Relaxed structures: NbSnS2Se2

Sheets with different numbers of (100) layers were taken from layered NbSnS2Se2, stacked as in the bulk. Indices refer to the conventional cell of the ordered crystal (C2/m). Each sheet stands free in vacuum, and its atoms and in-plane lattice relaxed.

NbSnS2Se2 (C2/m), relaxed in rev-vdW-DF2 (Quantum ESPRESSO):
{"group": "C2/m", "cell": {"a": 13.38, "b": 3.595, "c": 6.683, "beta": 118.87}, "sites": [["Nb", "2a", 0, 0, 0], ["S", "4i", 0.1189, 0.5, 0.2691], ["Se", "4i", 0.1381, 0, 0.8264], ["Sn", "2d", 0, 0.5, 0.5]]}

NbSnS2Se2 (C2/m), relaxed in SCAN+rVV10 (VASP):
{"group": "C2/m", "cell": {"a": 13.497, "b": 3.592, "c": 6.622, "beta": 117.86}, "sites": [["Nb", "2a", 0, 0, 0], ["S", "4i", 0.1159, 0.5, 0.2668], ["Se", "4i", 0.1334, 0, 0.816], ["Sn", "2d", 0, 0.5, 0.5]]}

A sheet of NbSnS2Se2 (C2/m), 1 layer, relaxed in r2SCAN+D3(BJ) (VASP):
6
Lattice="6.6034 0 0 0 3.5743 0 0 0 16.2421" pbc="T T F"
Se 2.069 0 6.525
S 5.557 1.787 6.735
Nb 0 0 8.121
Sn 3.302 1.787 8.121
S 1.046 1.787 9.507
Se 4.534 0 9.718

A sheet of NbSnS2Se2 (C2/m), 1 layer, relaxed in rev-vdW-DF2 (Quantum ESPRESSO):
6
Lattice="6.6654 0 0 0 3.5698 0 0 0 16.2421" pbc="T T F"
Se 2.055 0 6.5
S 5.627 1.785 6.727
Nb 0 0 8.121
Sn 3.333 1.785 8.121
S 1.039 1.785 9.515
Se 4.61 0 9.742

A sheet of NbSnS2Se2 (C2/m), 1 layer, relaxed in SCAN+rVV10 (VASP):
6
Lattice="6.6093 0 0 0 3.5744 0 0 0 16.2421" pbc="T T F"
Se 2.062 0 6.524
S 5.57 1.787 6.734
Nb 0 0 8.121
Sn 3.305 1.787 8.121
S 1.039 1.787 9.508
Se 4.547 0 9.718

A sheet of NbSnS2Se2 (C2/m), 2 layers, relaxed in r2SCAN+D3(BJ) (VASP):
12
Lattice="6.6019 0 0 0 3.5847 0 0 0 22.08" pbc="T T F"
Se 2.036 0 6.424
S 5.635 1.792 6.693
Sn 3.337 1.792 7.898
Nb 0.002 0 8.182
S 1.114 1.792 9.457
Se 4.508 0 9.604
Se 5.507 1.792 12.476
S 2.299 0 12.623
Nb 3.411 1.792 13.898
Sn 0.076 0 14.182
S 4.38 0 15.387
Se 1.376 1.792 15.656

A sheet of NbSnS2Se2 (C2/m), 2 layers, relaxed in rev-vdW-DF2 (Quantum ESPRESSO):
12
Lattice="6.6647 0 0 0 3.5875 0 0 0 22.08" pbc="T T F"
Se 2.018 0 6.441
S 5.731 1.794 6.727
Sn 3.39 1.794 7.904
Nb 0.017 0 8.242
S 1.12 1.794 9.516
Se 4.585 0 9.668
Se 5.524 1.794 12.412
S 2.325 0 12.564
Nb 3.429 1.794 13.838
Sn 0.055 0 14.176
S 4.379 0 15.353
Se 1.428 1.794 15.639

A sheet of NbSnS2Se2 (C2/m), 2 layers, relaxed in SCAN+rVV10 (VASP):
12
Lattice="6.6179 0 0 0 3.5871 0 0 0 22.08" pbc="T T F"
Se 2.029 0 6.425
S 5.655 1.794 6.694
Sn 3.339 1.794 7.898
Nb 6.617 0 8.182
S 1.107 1.794 9.456
Se 4.529 0 9.607
Se 5.51 1.794 12.473
S 2.314 0 12.624
Nb 3.422 1.794 13.898
Sn 0.082 0 14.182
S 4.384 0 15.386
Se 1.392 1.794 15.655
